Relaxed structures: HfZr3O8

A uniaxial stress strained HfZr3O8 along [110]. Positive strain is tensile. The atoms and the rest of the lattice relaxed, so that the only stress is the imposed one.

HfZr3O8 (P-4m2), relaxed in r2SCAN (VASP):
{"group": "P-4m2", "cell": {"a": 3.592, "c": 10.427}, "sites": [["Hf", "1a", 0, 0, 0], ["O", "2g", 0, 0.5, 0.1496], ["O", "2g", 0, 0.5, 0.4007], ["O", "2g", 0, 0.5, 0.6517], ["O", "2g", 0, 0.5, 0.9031], ["Zr", "1d", 0, 0, 0.5], ["Zr", "2f", 0.5, 0.5, 0.249]]}

HfZr3O8 (P-4m2), relaxed in AM05 (VASP):
{"group": "P-4m2", "cell": {"a": 3.578, "c": 10.353}, "sites": [["Hf", "1a", 0, 0, 0], ["O", "2g", 0, 0.5, 0.1484], ["O", "2g", 0, 0.5, 0.3994], ["O", "2g", 0, 0.5, 0.6503], ["O", "2g", 0, 0.5, 0.9014], ["Zr", "1d", 0, 0, 0.5], ["Zr", "2f", 0.5, 0.5, 0.2492]]}

HfZr3O8 (P-4m2), +0.8% uniaxial strain along [110], relaxed in r2SCAN (VASP):
{"group": "C222", "cell": {"a": 5.07, "b": 5.121, "c": 10.415}, "sites": [["Hf", "2a", 0, 0, 0], ["O", "4k", 0.25, 0.25, 0.0967], ["O", "4k", 0.25, 0.25, 0.3481], ["O", "4k", 0.25, 0.25, 0.5991], ["O", "4k", 0.25, 0.25, 0.8501], ["Zr", "2d", 0, 0, 0.5], ["Zr", "4j", 0, 0.5, 0.249]]}

HfZr3O8 (P-4m2), +0.8% uniaxial strain along [110], relaxed in PBE (Quantum ESPRESSO):
{"group": "C222", "cell": {"a": 5.103, "b": 5.154, "c": 10.535}, "sites": [["Hf", "2a", 0, 0, 0], ["O", "4k", 0.25, 0.25, 0.0952], ["O", "4k", 0.25, 0.25, 0.3463], ["O", "4k", 0.25, 0.25, 0.5969], ["O", "4k", 0.25, 0.25, 0.8476], ["Zr", "2d", 0, 0, 0.5], ["Zr", "4j", 0, 0.5, 0.2493]]}

HfZr3O8 (P-4m2), +1.6% uniaxial strain along [110], relaxed in r2SCAN (VASP):
{"group": "C222", "cell": {"a": 5.06, "b": 5.162, "c": 10.406}, "sites": [["Hf", "2a", 0, 0, 0], ["O", "4k", 0.25, 0.25, 0.0964], ["O", "4k", 0.25, 0.25, 0.3478], ["O", "4k", 0.25, 0.25, 0.5988], ["O", "4k", 0.25, 0.25, 0.8498], ["Zr", "2d", 0, 0, 0.5], ["Zr", "4j", 0, 0.5, 0.249]]}

HfZr3O8 (P-4m2), +1.6% uniaxial strain along [110], relaxed in PBE (Quantum ESPRESSO):
{"group": "C222", "cell": {"a": 5.092, "b": 5.195, "c": 10.525}, "sites": [["Hf", "2a", 0, 0, 0], ["O", "4k", 0.25, 0.25, 0.0948], ["O", "4k", 0.25, 0.25, 0.3459], ["O", "4k", 0.25, 0.25, 0.5966], ["O", "4k", 0.25, 0.25, 0.8472], ["Zr", "2d", 0, 0, 0.5], ["Zr", "4j", 0, 0.5, 0.2493]]}

HfZr3O8 (P-4m2), +2.4% uniaxial strain along [110], relaxed in r2SCAN (VASP):
{"group": "C222", "cell": {"a": 5.051, "b": 5.202, "c": 10.397}, "sites": [["Hf", "2a", 0, 0, 0], ["O", "4k", 0.25, 0.25, 0.096], ["O", "4k", 0.25, 0.25, 0.3474], ["O", "4k", 0.25, 0.25, 0.5983], ["O", "4k", 0.25, 0.25, 0.8494], ["Zr", "2d", 0, 0, 0.5], ["Zr", "4j", 0, 0.5, 0.249]]}

HfZr3O8 (P-4m2), +2.4% uniaxial strain along [110], relaxed in PBE (Quantum ESPRESSO):
{"group": "C222", "cell": {"a": 5.082, "b": 5.236, "c": 10.519}, "sites": [["Hf", "2a", 0, 0, 0], ["O", "4k", 0.25, 0.25, 0.0944], ["O", "4k", 0.25, 0.25, 0.3455], ["O", "4k", 0.25, 0.25, 0.5962], ["O", "4k", 0.25, 0.25, 0.8468], ["Zr", "2d", 0, 0, 0.5], ["Zr", "4j", 0, 0.5, 0.2494]]}

HfZr3O8 (P-4m2), +2.4% uniaxial strain along [110], relaxed in AM05 (VASP):
{"group": "C222", "cell": {"a": 5.031, "b": 5.182, "c": 10.327}, "sites": [["Hf", "2a", 0, 0, 0], ["O", "4k", 0.25, 0.25, 0.0975], ["O", "4k", 0.25, 0.25, 0.3486], ["O", "4k", 0.25, 0.25, 0.5995], ["O", "4k", 0.25, 0.25, 0.8504], ["Zr", "2d", 0, 0, 0.5], ["Zr", "4j", 0, 0.5, 0.2492]]}

HfZr3O8 (P-4m2), +2.4% uniaxial strain along [110], other dimensions held, relaxed in r2SCAN (VASP):
{"group": "C222", "cell": {"a": 5.08, "b": 5.202, "c": 10.426}, "sites": [["Hf", "2a", 0, 0, 0], ["O", "4k", 0.25, 0.25, 0.0952], ["O", "4k", 0.25, 0.25, 0.3466], ["O", "4k", 0.25, 0.25, 0.5976], ["O", "4k", 0.25, 0.25, 0.8486], ["Zr", "2d", 0, 0, 0.5], ["Zr", "4j", 0, 0.5, 0.249]]}

HfZr3O8 (P-4m2), +2.4% uniaxial strain along [110], other dimensions held, relaxed in PBE (Quantum ESPRESSO):
{"group": "C222", "cell": {"a": 5.113, "b": 5.236, "c": 10.547}, "sites": [["Hf", "2a", 0, 0, 0], ["O", "4k", 0.25, 0.25, 0.0936], ["O", "4k", 0.25, 0.25, 0.3447], ["O", "4k", 0.25, 0.25, 0.5954], ["O", "4k", 0.25, 0.25, 0.846], ["Zr", "2d", 0, 0, 0.5], ["Zr", "4j", 0, 0.5, 0.2493]]}
